Crystal record: V6WPt (I4/mmm)

This crystal was built from Nb6WPt (I4/mmm) by replacing Nb by V.

We optimised the atoms and lattice with plane-wave r2SCAN in our DFT code, keeping the symmetry. For comparison we relaxed it with the hybrid HSE06 (our DFT code), PBEsol (our DFT code) and the machine-learned potential MACE-MPA-0.

Computing times, on virtual CPUs of a shared AMD EPYC server
Method | k-points | One run
r2SCAN (our DFT code) | 8×8×8 | 42 s on 1 CPU
PBEsol (our DFT code) | 8×8×8 | 38 s on 1 CPU
r2SCAN-L (VASP) | 8×8×8 | not given
r2SCAN+D3(BJ)+SOC (our DFT code) | 8×8×8 | 1.7 min on 1 CPU
HSE06 (our DFT code) | 7×7×7 | 43 s on 6 CPUs
MACE-MPA-0 | n/a | under 1 s on 1 CPU
One run is the wall time to compute the 8-atom cell from scratch, at fixed geometry with those k-points, plus any analysis of its bands, orbitals and charges, which differs between methods.

HSE06 tends to make a metal's bands too wide and its moments too large, so a GGA is often nearer to measurement. The density of states is a broadened average over interpolated bands, and can be 20% or more from the value at the Fermi level itself.

The crystal is tetragonal, I4/mmm (No. 139), with a = 4.243 Å, c = 12.120 Å. Its sites are V 4e (0, 0, 0.2483), 8g (0, 1/2, 0.1303); W 2a (0, 0, 0); Pt 2b (0, 0, 1/2).

At 0 K, r2SCAN finds no imaginary vibration at the zone centre.

Property | r2SCAN | HSE06 | PBEsol | MACE-MPA-0
Volume per atom (Å³) | 13.64 | 13.44 | 13.38 | 13.98
Bulk modulus (GPa) | n/a | 248 | 236 | 238
Density of states at E_F (states/eV per atom) | 0.64 | 0.42 | 0.70 | n/a
Shear modulus (GPa) | n/a | 90 | 98 | 79
Debye temperature from elasticity (K) | n/a | 409 | 426 | 388
Highest phonon at Γ (cm⁻¹) | 322 | 341 | 319 | 281

It has no band gap in r2SCAN, and the states at the Fermi level are mainly V d. It has none in HSE06 either.